Relaxed structures: SnSiS2Te2

Sheets with different numbers of (100) layers were taken from layered SnSiS2Te2, stacked as in the bulk. Indices refer to the conventional cell of the ordered crystal (Pm). Each sheet stands free in vacuum, and its atoms and in-plane lattice relaxed.

SnSiS2Te2 (Pm), relaxed in PBE+D3(BJ) (GPAW):
{"group": "Pm", "cell": {"a": 6.249, "b": 3.523, "c": 6.603, "beta": 92.51}, "sites": [["S", "1a", 0.7733, 0, 0.7976], ["S", "1b", 0.746, 0.5, 0.3711], ["Si", "1b", 0.9765, 0.5, 0.6638], ["Sn", "1a", 0.9659, 0, 0.1767], ["Te", "1a", 0.2614, 0, 0.5211], ["Te", "1b", 0.277, 0.5, 0.9697]]}

SnSiS2Te2 (Pm), relaxed in LDA (CP2K):
{"group": "Pm", "cell": {"a": 6.24, "b": 3.521, "c": 6.579, "beta": 92.02}, "sites": [["S", "1a", 0.7751, 0, 0.7961], ["S", "1b", 0.751, 0.5, 0.3738], ["Si", "1b", 0.9773, 0.5, 0.664], ["Sn", "1a", 0.9656, 0, 0.178], ["Te", "1a", 0.2599, 0, 0.516], ["Te", "1b", 0.271, 0.5, 0.9721]]}

A sheet of SnSiS2Te2 (Pm), 1 layer, relaxed in PBE+D3(BJ) (GPAW):
6
Lattice="6.5254 0 0 0 3.5975 0 0 0 16.3083" pbc="T T F"
Te 6.302 1.799 6.55
Te 3.325 0 6.576
Si 4.333 1.799 8.354
Sn 1.138 0 8.456
S 5.232 0 9.641
S 2.508 1.799 9.776

A sheet of SnSiS2Te2 (Pm), 1 layer, relaxed in LDA (CP2K):
6
Lattice="6.483 0 0 0 3.5733 0 0 0 16.3083" pbc="T T F"
Te 3.29 0 6.587
Te 6.281 1.787 6.584
Si 4.307 1.787 8.35
Sn 1.135 0 8.455
S 5.184 0 9.627
S 2.494 1.787 9.75

A sheet of SnSiS2Te2 (Pm), 2 layers, relaxed in PBE+D3(BJ) (GPAW):
12
Lattice="6.5148 0 0 0 3.5865 0 0 0 22.5449" pbc="T T F"
Te 6.333 1.793 6.52
Te 3.337 0 6.55
Si 4.348 1.793 8.312
Sn 1.152 0 8.429
S 5.257 0 9.606
S 2.509 1.793 9.759
Te 0.001 1.793 12.773
Te 3.573 0 12.857
Si 4.544 1.793 14.637
Sn 1.362 0 14.705
S 5.473 0 15.918
S 2.706 1.793 16.056

A sheet of SnSiS2Te2 (Pm), 2 layers, relaxed in LDA (CP2K):
12
Lattice="6.488 0 0 0 3.5702 0 0 0 22.5449" pbc="T T F"
Te 3.325 0 6.584
Te 6.326 1.785 6.571
Si 4.343 1.785 8.336
Sn 1.163 0 8.437
S 5.234 0 9.616
S 2.513 1.785 9.747
Te 3.521 0 12.847
Te 0.013 1.785 12.797
Si 4.517 1.785 14.605
Sn 1.357 0 14.697
S 5.418 0 15.876
S 2.698 1.785 16.011

A sheet of SnSiS2Te2 (Pm), 3 layers, relaxed in PBE+D3(BJ) (GPAW):
18
Lattice="6.5015 0 0 0 3.5827 0 0 0 28.7815" pbc="T T F"
Te 3.342 0 6.524
Te 6.329 1.791 6.49
Si 4.351 1.791 8.292
Sn 1.162 0 8.408
S 5.26 0 9.586
S 2.518 1.791 9.742
Te 0.022 1.791 12.729
Te 3.581 0 12.827
Si 4.55 1.791 14.602
Sn 1.371 0 14.667
S 5.493 0 15.884
S 2.702 1.791 16.037
Te 0.241 1.791 19.033
Te 3.809 0 19.118
Si 4.781 1.791 20.902
Sn 1.604 0 20.968
S 5.708 0 22.184
S 2.947 1.791 22.322

A sheet of SnSiS2Te2 (Pm), 3 layers, relaxed in LDA (CP2K):
18
Lattice="6.4885 0 0 0 3.5697 0 0 0 28.7815" pbc="T T F"
Te 3.351 0 6.584
Te 6.352 1.785 6.57
Si 4.369 1.785 8.334
Sn 1.189 0 8.437
S 5.261 0 9.615
S 2.54 1.785 9.748
Te 3.548 0 12.841
Te 0.041 1.785 12.777
Si 4.542 1.785 14.591
Sn 1.376 0 14.671
S 5.46 0 15.865
S 2.706 1.785 16.006
Te 0.241 1.785 19.037
Te 3.753 0 19.086
Si 4.75 1.785 20.847
Sn 1.588 0 20.936
S 5.651 0 22.118
S 2.931 1.785 22.252
